Relaxed structures: GaBNP

In GaBNP, one B atom in 8 was replaced by Mn or Hg. All runs used one cell of 32 atoms, in which the atoms and the lattice relaxed.

Mn substituting for B in GaBNP (Pmn21), 1 in 8, spin-polarized, relaxed in r2SCAN (VASP):
32
Lattice="0 5.6103 5.3183 0 -5.6368 5.3463 6.4647 0.0132 -5.3323" pbc="T T T"
B 4.81 -0.709 -2.848
P 4.645 -0.454 -0.894
P 1.622 -0.277 -0.803
N 3.253 2.195 -0.509
B 3.213 0.687 -0.154
Ga 4.817 3.236 0.149
Ga 4.824 -2.483 0.184
P 3.242 0.298 1.823
P 0 0.296 1.865
N 1.618 -2.248 2.147
N 4.846 3.375 2.133
N 4.822 -2.216 2.164
N 1.642 3.408 2.15
B 1.655 -0.722 2.484
B 4.826 -0.696 2.55
Ga 3.231 -3.197 2.847
Ga 3.234 2.426 2.833
Ga 0 2.503 2.79
P 1.82 -0.467 4.439
P 4.843 -0.29 4.53
N 0 2.563 4.724
N 3.212 2.182 4.824
N 0 -3.418 4.869
Mn 0 0.689 5.096
B 0 -4.958 5.209
B 3.252 0.674 5.178
Ga 1.641 -2.496 5.516
Ga 1.647 3.223 5.482
P 3.222 0.285 7.156
P 0 0.242 7.316
B 1.638 -0.71 7.882
Ga 0 2.431 8.17

Mn substituting for B in GaBNP (Pmn21), 1 in 8, spin-polarized, relaxed in PBEsol (VASP) (doubtful):
32
Lattice="0 5.6167 5.2766 0 -5.6216 5.2816 6.4013 0.0024 -5.2791" pbc="T T T"
B 4.773 -0.723 -2.795
P 4.698 -0.417 -0.843
P 1.616 -0.282 -0.816
N 3.221 2.189 -0.49
B 3.2 0.686 -0.142
Ga 4.783 -2.487 0.172
Ga 4.738 3.245 0.186
P 3.207 0.289 1.817
P 0 0.282 1.857
N 1.608 -2.242 2.148
N 4.783 -2.22 2.14
N 1.619 3.399 2.138
N 4.793 3.377 2.146
B 1.629 -0.725 2.484
B 4.797 -0.696 2.495
Ga 3.208 -3.203 2.819
Ga 3.193 2.416 2.817
Ga 0 2.49 2.764
P 1.704 -0.419 4.436
P 4.785 -0.284 4.463
N 0 2.599 4.712
N 0 -3.427 4.802
N 3.181 2.186 4.789
Mn 0 0.817 4.962
B 0 -4.951 5.148
B 3.201 0.684 5.137
Ga 1.619 -2.49 5.451
Ga 1.663 3.243 5.465
P 0 0.249 7.09
P 3.194 0.287 7.096
B 1.604 -0.699 7.774
Ga 0 2.403 8.075

Hg substituting for B in GaBNP (Pmn21), 1 in 8, relaxed in r2SCAN (VASP):
32
Lattice="0 5.6376 5.387 0 -5.6661 5.417 6.461 0.0143 -5.402" pbc="T T T"
B 4.784 -0.727 -2.924
P 4.522 -0.527 -0.996
P 1.64 -0.289 -0.794
N 3.263 2.198 -0.529
B 3.227 0.708 -0.162
Ga 4.832 3.247 0.141
Ga 4.798 -2.489 0.194
P 3.26 0.315 1.824
P 0 0.313 1.877
N 1.612 -2.266 2.149
N 4.849 3.386 2.134
N 4.809 -2.205 2.18
N 1.652 3.447 2.165
B 1.677 -0.741 2.478
B 4.814 -0.698 2.626
Ga 0 2.533 2.813
Ga 3.231 -3.207 2.878
Ga 3.23 2.445 2.863
P 1.938 -0.541 4.406
P 4.821 -0.304 4.608
N 0 2.684 4.713
N 3.198 2.184 4.873
N 0 -3.42 4.965
B 3.234 0.694 5.24
B 0 -4.958 5.301
Hg 0 0.541 5.285
Ga 1.629 3.232 5.543
Ga 1.662 -2.504 5.596
P 3.201 0.301 7.226
P 0 0.271 7.607
B 1.647 -0.712 8.028
Ga 0 2.471 8.315

Hg substituting for B in GaBNP (Pmn21), 1 in 8, relaxed in PBEsol (VASP):
32
Lattice="0 5.6253 5.3659 0 -5.654 5.396 6.4318 0.0143 -5.381" pbc="T T T"
B 4.767 -0.726 -2.923
P 4.49 -0.526 -0.999
P 1.632 -0.285 -0.792
N 3.247 2.197 -0.523
B 3.214 0.714 -0.16
Ga 4.807 3.238 0.146
Ga 4.779 -2.481 0.198
P 3.246 0.311 1.814
P 0 0.307 1.863
N 1.603 -2.262 2.143
N 4.828 3.378 2.128
N 4.786 -2.202 2.174
N 1.646 3.438 2.159
B 1.665 -0.741 2.458
B 4.788 -0.704 2.615
Ga 0 2.523 2.801
Ga 3.214 -3.2 2.873
Ga 3.218 2.44 2.858
P 1.941 -0.541 4.382
P 4.8 -0.3 4.589
N 0 2.678 4.696
N 0 -3.412 4.948
N 3.184 2.183 4.858
B 3.218 0.7 5.221
B 0 -4.942 5.274
Hg 0 0.541 5.258
Ga 1.624 3.224 5.527
Ga 1.653 -2.496 5.579
P 3.186 0.296 7.194
P 0 0.267 7.582
B 1.644 -0.718 7.996
Ga 0 2.469 8.286
